Al6P3As2Sb (Cm)

Al6P3As2Sb was built from In6P3As2Sb (Cm; itself made from InAs by substitution) by replacing In by Al.

VASP relaxed the cell in r2SCAN, with PBE PAW potentials (Al, P, As, Sb), a 450 eV cutoff, Gaussian smearing of 0.02 eV. That geometry also served for the hybrid HSE06 (VASP). A copy was also relaxed with PBEsol (VASP).

Computing times, on virtual CPUs of a shared Intel Xeon server
Method | k-points | One run
r2SCAN (VASP) | 6×4×6 | not given
r2SCAN (GPAW) | 6×4×6 | 12 min on 8 CPUs
PBEsol (VASP) | 6×4×6 | not given
r2SCAN+D3(BJ) (VASP) | 6×4×6 | not given
HSE06 (VASP) | 3×2×3 | not given
One run is the wall time to compute the 12-atom cell from scratch, at fixed geometry with those k-points, plus any analysis of its bands, orbitals and charges, which differs between methods.

The formation energy's elemental references include orthorhombic P.

data_Al6P3As2Sb
_symmetry_space_group_name_H-M 'Cm'
_symmetry_Int_Tables_number 8
_cell_length_a 20.766
_cell_length_b 3.999
_cell_length_c 6.929
_cell_angle_alpha 90
_cell_angle_beta 109.45
_cell_angle_gamma 90
loop_
_atom_site_label
_atom_site_fract_x
_atom_site_fract_y
_atom_site_fract_z
P1 0 0 0.0017
P2 0.1691 0 0.8414
P3 0.8319 0 0.1589
As1 0.6683 0 0.3292
As2 0.3314 0 0.6695
Al1 0.543 0 0.189
Al2 0.2054 0 0.5477
Al3 0.8769 0 0.88
Al4 0.0479 0 0.7378
Al5 0.711 0 0.0351
Al6 0.3655 0 0.3606
Sb1 0.4992 0 0.499

Property | Method and value
Band gap (eV) | r2SCAN gives 1.02, HSE06 gives 1.43, PBEsol gives 0.63
Formation energy (eV/atom) | r2SCAN gives −0.590, PBEsol gives −0.418
Volume per atom (Å³) | r2SCAN gives 22.60, PBEsol gives 22.58
Harmonic-mean hole mass (m_e) | r2SCAN gives 0.30, PBEsol gives 0.29

In r2SCAN the gap is indirect; the valence edge is mainly Sb p. The tight-binding model GFN1-xTB has no result, as it failed a test of convergence.

At 0 K, the machine-learned potential MACE-MPA-0+D3(BJ) finds no imaginary vibration in a supercell of 48 atoms.